Relaxed structures: PbSnS3

Films of PbSnS3 with (010) faces were cut to different thicknesses. Each has the bulk's composition, and bare surfaces. The in-plane lattice was held at the bulk's, and all atoms relaxed.

PbSnS3 (Pnma), relaxed in PBEsol:
{"group": "Pnma", "cell": {"a": 8.639, "b": 3.809, "c": 13.981}, "sites": [["Pb", "4c", 0.0133, 0.75, 0.1739], ["S", "4c", 0.0183, 0.25, 0.6064], ["S", "4c", 0.1541, 0.25, 0.0072], ["S", "4c", 0.2111, 0.75, 0.785], ["Sn", "4c", 0.1706, 0.25, 0.4474]]}

PbSnS3 (Pnma), relaxed in r2SCAN:
{"group": "Pnma", "cell": {"a": 8.975, "b": 3.825, "c": 14.21}, "sites": [["Pb", "4c", 0.0074, 0.25, 0.829], ["S", "4c", 0.0168, 0.25, 0.6041], ["S", "4c", 0.164, 0.25, 0.0068], ["S", "4c", 0.2197, 0.75, 0.7895], ["Sn", "4c", 0.1659, 0.25, 0.4496]]}

The (010) surface of PbSnS3 (Pnma), 3.9 Å film, relaxed in PBEsol:
20
Lattice="13.9806 0 0 0 8.6387 0 0 0 14.9471" pbc="T T F"
S 7.37 3.222 5.978
S 0.797 3.638 5.994
S 13.601 7.541 5.978
S 6.194 7.957 5.994
Pb 1.994 0.486 6.867
Pb 4.996 4.805 6.867
S 11.2 1.959 7.052
S 9.771 6.278 7.052
Sn 6.281 1.447 7.177
Sn 0.709 5.766 7.177
Sn 13.271 2.872 7.77
Sn 7.7 7.192 7.77
S 4.209 2.361 7.895
S 2.781 6.68 7.895
Pb 8.985 3.834 8.081
Pb 11.986 8.153 8.081
S 7.787 0.681 8.954
S 0.38 1.098 8.969
S 13.184 5.001 8.954
S 6.611 5.417 8.969

The (010) surface of PbSnS3 (Pnma), 3.9 Å film, relaxed in r2SCAN:
20
Lattice="14.2093 0 0 0 8.9756 0 0 0 14.9471" pbc="T T F"
S 7.474 3.31 6.039
S 0.842 3.884 5.999
S 13.84 7.797 6.039
S 6.262 8.372 5.999
Pb 1.999 0.324 6.865
Pb 5.106 4.812 6.865
S 11.49 2.065 6.986
S 9.824 6.553 6.986
Sn 6.441 1.486 7.235
Sn 0.663 5.973 7.235
Sn 13.546 3.002 7.712
Sn 7.768 7.49 7.712
S 4.385 2.423 7.961
S 2.719 6.911 7.961
Pb 9.103 4.164 8.082
Pb 12.211 8.652 8.082
S 7.947 0.604 8.948
S 0.369 1.178 8.908
S 13.367 5.091 8.948
S 6.736 5.666 8.908

The (010) surface of PbSnS3 (Pnma), 7.8 Å film, relaxed in PBEsol:
40
Lattice="13.9806 0 0 0 8.6387 0 0 0 18.8413" pbc="T T F"
S 0.767 3.684 5.231
S 6.224 8.004 5.231
S 7.395 3.323 5.285
S 13.576 7.642 5.285
Pb 1.986 0.502 6.129
Pb 5.004 4.822 6.129
Sn 6.334 1.493 6.416
S 11.157 1.954 6.382
Sn 0.657 5.812 6.416
S 9.814 6.273 6.382
Sn 13.231 2.914 7.006
Sn 7.74 7.233 7.006
S 4.264 2.376 7.202
S 2.727 6.696 7.202
Pb 8.998 3.837 7.47
Pb 11.973 8.156 7.47
S 7.914 0.744 8.126
S 13.057 5.064 8.126
S 0.399 1.171 8.225
S 6.591 5.491 8.225
S 7.389 3.148 10.616
S 13.582 7.467 10.616
S 0.923 3.575 10.715
S 6.067 7.894 10.715
Pb 2.008 0.483 11.372
Pb 4.982 4.802 11.372
S 11.254 1.943 11.64
S 9.717 6.262 11.64
Sn 6.241 1.405 11.836
Sn 0.749 5.725 11.836
Sn 13.324 2.827 12.425
Sn 7.647 7.146 12.425
S 4.167 2.365 12.459
S 2.824 6.685 12.459
Pb 8.977 3.817 12.712
Pb 11.994 8.136 12.712
S 7.757 0.635 13.61
S 0.404 0.997 13.556
S 13.214 4.954 13.61
S 6.586 5.316 13.556
